Relaxed structures: GaAl3As4

One point defect at a time was put into GaAl3As4: Al vacancy (site 1 of 6); Al vacancy (site 5 of 6); As vacancy (site 4 of 8). The perfect cell has 64 atoms. Its lattice was held, and the atoms relaxed.

GaAl3As4 (P3m1), relaxed in r2SCAN:
{"group": "P3m1", "cell": {"a": 4.003, "c": 26.353}, "sites": [["Al", "1a", 0, 0, 0.1248], ["Al", "1a", 0, 0, 0.3749], ["Al", "1a", 0, 0, 0.8748], ["Al", "1c", "2/3", "1/3", 0.2498], ["Al", "1c", "2/3", "1/3", 0.5], ["Al", "1c", "2/3", "1/3", 0.9998], ["As", "1a", 0, 0, 0.0312], ["As", "1a", 0, 0, 0.2813], ["As", "1a", 0, 0, 0.5311], ["As", "1a", 0, 0, 0.7812], ["As", "1c", "2/3", "1/3", 0.1563], ["As", "1c", "2/3", "1/3", 0.4064], ["As", "1c", "2/3", "1/3", 0.6561], ["As", "1c", "2/3", "1/3", 0.9062], ["Ga", "1a", 0, 0, 0.6246], ["Ga", "1c", "2/3", "1/3", 0.7495]]}

GaAl3As4 (P3m1), relaxed in PBEsol:
{"group": "P3m1", "cell": {"a": 4.0, "c": 26.314}, "sites": [["Al", "1b", "1/3", "2/3", 0.2499], ["Al", "1b", "1/3", "2/3", 0.5001], ["Al", "1b", "1/3", "2/3", 0.9997], ["Al", "1c", "2/3", "1/3", 0.1248], ["Al", "1c", "2/3", "1/3", 0.375], ["Al", "1c", "2/3", "1/3", 0.8747], ["As", "1b", "1/3", "2/3", 0.1562], ["As", "1b", "1/3", "2/3", 0.4064], ["As", "1b", "1/3", "2/3", 0.656], ["As", "1b", "1/3", "2/3", 0.9061], ["As", "1c", "2/3", "1/3", 0.0312], ["As", "1c", "2/3", "1/3", 0.2813], ["As", "1c", "2/3", "1/3", 0.5313], ["As", "1c", "2/3", "1/3", 0.781], ["Ga", "1b", "1/3", "2/3", 0.7495], ["Ga", "1c", "2/3", "1/3", 0.6247]]}

A neutral Al vacancy (site 1 of 6) in GaAl3As4 (P3m1), 64-atom cell, spin-polarized, relaxed in r2SCAN:
{"group": "P3m1", "cell": {"a": 8.006, "c": 26.353}, "sites": [["Al", "1a", 0, 0, 0.4999], ["Al", "1a", 0, 0, 0.7509], ["Al", "1c", "2/3", "1/3", 0.1255], ["Al", "1c", "2/3", "1/3", 0.625], ["Al", "1c", "2/3", "1/3", 0.8751], ["Al", "3d", 0.1658, 0.3317, 0.1239], ["Al", "3d", 0.1666, 0.3332, 0.6252], ["Al", "3d", 0.1674, 0.3349, 0.8764], ["Al", "3d", 0.5, 0, 0.4999], ["Al", "3d", 0.5002, 0.0004, 0.7502], ["Al", "3d", 0.501, 0.0021, 0.0011], ["As", "1a", 0, 0, 0.0926], ["As", "1a", 0, 0, 0.3438], ["As", "1a", 0, 0, 0.5935], ["As", "1a", 0, 0, 0.8446], ["As", "1c", "2/3", "1/3", 0.219], ["As", "1c", "2/3", "1/3", 0.4685], ["As", "1c", "2/3", "1/3", 0.7184], ["As", "1c", "2/3", "1/3", 0.9687], ["As", "3d", 0.0001, 0.5, 0.5935], ["As", "3d", 0.0004, 0.5002, 0.3436], ["As", "3d", 0.1661, 0.3322, 0.2182], ["As", "3d", 0.1665, 0.333, 0.7188], ["As", "3d", 0.1667, 0.3334, 0.4687], ["As", "3d", 0.1675, 0.3351, 0.9695], ["As", "3d", 0.5002, 0.0003, 0.8437], ["As", "3d", 0.5004, 0.0007, 0.0943], ["Ga", "1a", 0, 0, 0.2504], ["Ga", "1c", "2/3", "1/3", 0.3749], ["Ga", "3d", 0.0005, 0.5002, 0.25], ["Ga", "3d", 0.1667, 0.3334, 0.3752]]}

A neutral Al vacancy (site 1 of 6) in GaAl3As4 (P3m1), 64-atom cell, spin-polarized, relaxed in PBEsol:
{"group": "P3m1", "cell": {"a": 8.0, "c": 26.314}, "sites": [["Al", "1a", 0, 0, 0.5001], ["Al", "1a", 0, 0, 0.7514], ["Al", "1c", "2/3", "1/3", 0.1239], ["Al", "1c", "2/3", "1/3", 0.6259], ["Al", "1c", "2/3", "1/3", 0.8762], ["Al", "3d", 0.0001, 0.5, 0.7516], ["Al", "3d", 0.0022, 0.5011, 0.9998], ["Al", "3d", 0.1631, 0.3262, 0.122], ["Al", "3d", 0.1663, 0.3327, 0.8786], ["Al", "3d", 0.1667, 0.3334, 0.6258], ["Al", "3d", 0.5001, 0.0003, 0.5001], ["As", "1a", 0, 0, 0.0852], ["As", "1a", 0, 0, 0.3435], ["As", "1a", 0, 0, 0.5939], ["As", "1a", 0, 0, 0.8449], ["As", "1c", "2/3", "1/3", 0.218], ["As", "1c", "2/3", "1/3", 0.4681], ["As", "1c", "2/3", "1/3", 0.7196], ["As", "1c", "2/3", "1/3", 0.9695], ["As", "3d", 0.0003, 0.5001, 0.0936], ["As", "3d", 0.0006, 0.5003, 0.3427], ["As", "3d", 0.0011, 0.5005, 0.8454], ["As", "3d", 0.1579, 0.3157, 0.9721], ["As", "3d", 0.1655, 0.331, 0.217], ["As", "3d", 0.1667, 0.3335, 0.7195], ["As", "3d", 0.1668, 0.3335, 0.4685], ["As", "3d", 0.5001, 0.0002, 0.5939], ["Ga", "1a", 0, 0, 0.25], ["Ga", "1c", "2/3", "1/3", 0.3744], ["Ga", "3d", 0.0008, 0.5004, 0.2488], ["Ga", "3d", 0.1669, 0.3337, 0.375]]}

A neutral Al vacancy (site 5 of 6) in GaAl3As4 (P3m1), 64-atom cell, spin-polarized, relaxed in r2SCAN:
{"group": "P3m1", "cell": {"a": 8.006, "c": 26.353}, "sites": [["Al", "1a", 0, 0, 0.5008], ["Al", "1a", 0, 0, 0.9998], ["Al", "1c", "2/3", "1/3", 0.1247], ["Al", "1c", "2/3", "1/3", 0.6251], ["Al", "1c", "2/3", "1/3", 0.8755], ["Al", "3d", 0.0003, 0.5002, 0.9997], ["Al", "3d", 0.1665, 0.333, 0.874], ["Al", "3d", 0.1666, 0.3333, 0.1249], ["Al", "3d", 0.1674, 0.3347, 0.6264], ["Al", "3d", 0.5002, 0.0004, 0.5001], ["Al", "3d", 0.5008, 0.0016, 0.7508], ["As", "1a", 0, 0, 0.0935], ["As", "1a", 0, 0, 0.3438], ["As", "1a", 0, 0, 0.5945], ["As", "1a", 0, 0, 0.8433], ["As", "1c", "2/3", "1/3", 0.2185], ["As", "1c", "2/3", "1/3", 0.4686], ["As", "1c", "2/3", "1/3", 0.7186], ["As", "1c", "2/3", "1/3", 0.9689], ["As", "3d", 0.0001, 0.5001, 0.3438], ["As", "3d", 0.0003, 0.5002, 0.0935], ["As", "3d", 0.1663, 0.3326, 0.9682], ["As", "3d", 0.1665, 0.3331, 0.469], ["As", "3d", "1/6", 0.3333, 0.2186], ["As", "3d", "1/6", 0.3333, 0.7195], ["As", "3d", 0.5001, 0.0002, 0.5937], ["As", "3d", 0.5004, 0.0009, 0.844], ["Ga", "1a", 0, 0, 0.2504], ["Ga", "1c", "2/3", "1/3", 0.3753], ["Ga", "3d", 0, 0.5, 0.2504], ["Ga", "3d", 0.1666, 0.3332, 0.3755]]}

A neutral Al vacancy (site 5 of 6) in GaAl3As4 (P3m1), 64-atom cell, spin-polarized, relaxed in PBEsol:
{"group": "P3m1", "cell": {"a": 8.0, "c": 26.314}, "sites": [["Al", "1a", 0, 0, 0.5014], ["Al", "1a", 0, 0, 0.9993], ["Al", "1c", "2/3", "1/3", 0.1239], ["Al", "1c", "2/3", "1/3", 0.6262], ["Al", "1c", "2/3", "1/3", 0.8742], ["Al", "3d", 0.0001, 0.5, 0.5016], ["Al", "3d", 0.0007, 0.5004, 0.9983], ["Al", "3d", 0.0021, 0.5011, 0.7498], ["Al", "3d", 0.1639, 0.3278, 0.8723], ["Al", "3d", 0.1663, 0.3325, 0.6286], ["Al", "3d", 0.1668, 0.3337, 0.1244], ["As", "1a", 0, 0, 0.0933], ["As", "1a", 0, 0, 0.3441], ["As", "1a", 0, 0, 0.5948], ["As", "1a", 0, 0, 0.8362], ["As", "1c", "2/3", "1/3", 0.2182], ["As", "1c", "2/3", "1/3", 0.4697], ["As", "1c", "2/3", "1/3", 0.7194], ["As", "1c", "2/3", "1/3", 0.9681], ["As", "3d", 0.0005, 0.5003, 0.0926], ["As", "3d", 0.0012, 0.5006, 0.5953], ["As", "3d", 0.1576, 0.3152, 0.7221], ["As", "3d", 0.1657, 0.3315, 0.967], ["As", "3d", 0.1667, 0.3334, 0.4695], ["As", "3d", 0.1667, 0.3335, 0.2185], ["As", "3d", 0.5001, 0.0001, 0.8434], ["As", "3d", 0.5001, 0.0002, 0.3441], ["Ga", "1a", 0, 0, 0.2505], ["Ga", "1c", "2/3", "1/3", 0.3763], ["Ga", "3d", 0.1667, 0.3334, 0.3761], ["Ga", "3d", 0.5001, 0.0003, 0.2505]]}

A neutral As vacancy (site 4 of 8) in GaAl3As4 (P3m1), 64-atom cell, spin-polarized, relaxed in r2SCAN:
{"group": "P3m1", "cell": {"a": 8.006, "c": 26.353}, "sites": [["Al", "1a", 0, 0, 0.1257], ["Al", "1a", 0, 0, 0.6241], ["Al", "1a", 0, 0, 0.8749], ["Al", "1b", "1/3", "2/3", 0.0012], ["Al", "1b", "1/3", "2/3", 0.4997], ["Al", "1b", "1/3", "2/3", 0.7486], ["Al", "3d", 0.0004, 0.5002, 0.8749], ["Al", "3d", 0.331, 0.1655, 0.4962], ["Al", "3d", 0.3336, 0.1668, 0.0006], ["Al", "3d", 0.334, 0.167, 0.7492], ["Al", "3d", 0.5004, 0.0009, 0.1268], ["Al", "3d", 0.5006, 0.0012, 0.6228], ["As", "1a", 0, 0, 0.2193], ["As", "1a", 0, 0, 0.7176], ["As", "1a", 0, 0, 0.9688], ["As", "1b", "1/3", "2/3", 0.0952], ["As", "1b", "1/3", "2/3", 0.3438], ["As", "1b", "1/3", "2/3", 0.5928], ["As", "1b", "1/3", "2/3", 0.8426], ["As", "3d", 0.0005, 0.5002, 0.9688], ["As", "3d", 0.0032, 0.5016, 0.4671], ["As", "3d", 0.3216, 0.1608, 0.3476], ["As", "3d", 0.3306, 0.1653, 0.5904], ["As", "3d", 0.3335, 0.1667, 0.843], ["As", "3d", 0.3338, 0.1669, 0.0944], ["As", "3d", 0.5003, 0.0005, 0.7168], ["As", "3d", 0.501, 0.002, 0.2209], ["Ga", "1a", 0, 0, 0.3951], ["Ga", "1b", "1/3", "2/3", 0.2509], ["Ga", "3d", 0.3292, 0.1646, 0.2533], ["Ga", "3d", 0.5012, 0.0024, 0.3736]]}

A neutral As vacancy (site 4 of 8) in GaAl3As4 (P3m1), 64-atom cell, spin-polarized, relaxed in PBEsol:
{"group": "P3m1", "cell": {"a": 8.0, "c": 26.314}, "sites": [["Al", "1a", 0, 0, 0.1257], ["Al", "1a", 0, 0, 0.6238], ["Al", "1a", 0, 0, 0.8747], ["Al", "1b", "1/3", "2/3", 0.0018], ["Al", "1b", "1/3", "2/3", 0.4994], ["Al", "1b", "1/3", "2/3", 0.7476], ["Al", "3d", 0.0008, 0.5004, 0.8747], ["Al", "3d", 0.3239, 0.162, 0.4942], ["Al", "3d", 0.3338, 0.1669, 0.0007], ["Al", "3d", 0.3345, 0.1672, 0.7487], ["Al", "3d", 0.5007, 0.0014, 0.1276], ["Al", "3d", 0.5012, 0.0024, 0.6215], ["As", "1a", 0, 0, 0.2196], ["As", "1a", 0, 0, 0.7175], ["As", "1a", 0, 0, 0.9688], ["As", "1b", "1/3", "2/3", 0.0961], ["As", "1b", "1/3", "2/3", 0.3439], ["As", "1b", "1/3", "2/3", 0.5926], ["As", "1b", "1/3", "2/3", 0.8419], ["As", "3d", 0.001, 0.5005, 0.9688], ["As", "3d", 0.003, 0.5015, 0.467], ["As", "3d", 0.3179, 0.159, 0.3491], ["As", "3d", 0.329, 0.1645, 0.5889], ["As", "3d", 0.3337, 0.1669, 0.8428], ["As", "3d", 0.3342, 0.1671, 0.0948], ["As", "3d", 0.5005, 0.0011, 0.7159], ["As", "3d", 0.5016, 0.0031, 0.2221], ["Ga", "1a", 0, 0, 0.3997], ["Ga", "1b", "1/3", "2/3", 0.2511], ["Ga", "3d", 0.3274, 0.1637, 0.2544], ["Ga", "3d", 0.501, 0.0019, 0.3738]]}
